Ti3V3CN5 (P3m1)

Ti3V3CN5 was modelled from Ti3Cr3CN5 (P3m1; itself made from TiN by substitution) by replacing Cr by V.

VASP relaxed the cell in r2SCAN, with PBE PAW potentials (C, N, Ti_sv, V_sv), a 520 eV cutoff, Gaussian smearing of 0.1 eV. A copy was also relaxed with PBEsol (VASP) and the machine-learned potential MACE-MPA-0.

Computing times, on virtual CPUs of a shared Intel Xeon server
Method | k-points | One run
r2SCAN (VASP) | 12×12×2 | not given
r2SCAN (GPAW) | 12×12×2 | 4.2 min on 8 CPUs
PBEsol (VASP) | 12×12×2 | not given
TASK (VASP) | 12×12×2 | not given
MACE-MPA-0 | n/a | under 1 s on 1 CPU
One run is the wall time to compute the 12-atom cell from scratch, at fixed geometry with those k-points, plus any analysis of its bands, orbitals and charges, which differs between methods.

The formation energy's elemental references include diamond-cubic C. The density of states is a broadened average over interpolated bands, and can be 20% or more from the value at the Fermi level itself.

data_Ti3V3CN5
_symmetry_space_group_name_H-M 'P3m1'
_symmetry_Int_Tables_number 156
_cell_length_a 2.965
_cell_length_b 2.965
_cell_length_c 14.439
_cell_angle_alpha 90
_cell_angle_beta 90
_cell_angle_gamma 120
loop_
_atom_site_label
_atom_site_fract_x
_atom_site_fract_y
_atom_site_fract_z
C1 0.3333 0.6667 0.4246
N1 0.6667 0.3333 0.0797
N2 0 0 0.2498
N3 0.6667 0.3333 0.59
N4 0 0 0.7487
N5 0.3333 0.6667 0.9097
Ti1 0 0 0.9954
Ti2 0.3333 0.6667 0.1638
Ti3 0.6667 0.3333 0.3395
V1 0 0 0.5024
V2 0.3333 0.6667 0.6712
V3 0.6667 0.3333 0.8251

Property | r2SCAN | PBEsol | MACE-MPA-0
Formation energy (eV/atom) | −1.455 | −1.435 | −1.278
Volume per atom (Å³) | 9.16 | 8.95 | 9.18
Bulk modulus (GPa) | n/a | n/a | 271
Density of states within 0.4 eV of E_F (states/eV per atom) | 0.58 | 0.58 | n/a

It has no band gap in r2SCAN, and the states at the Fermi level are mainly V d and Ti d.

At 0 K, MACE-MPA-0 finds it unstable, with imaginary vibration in a supercell of 48 atoms (down to 31i cm⁻¹).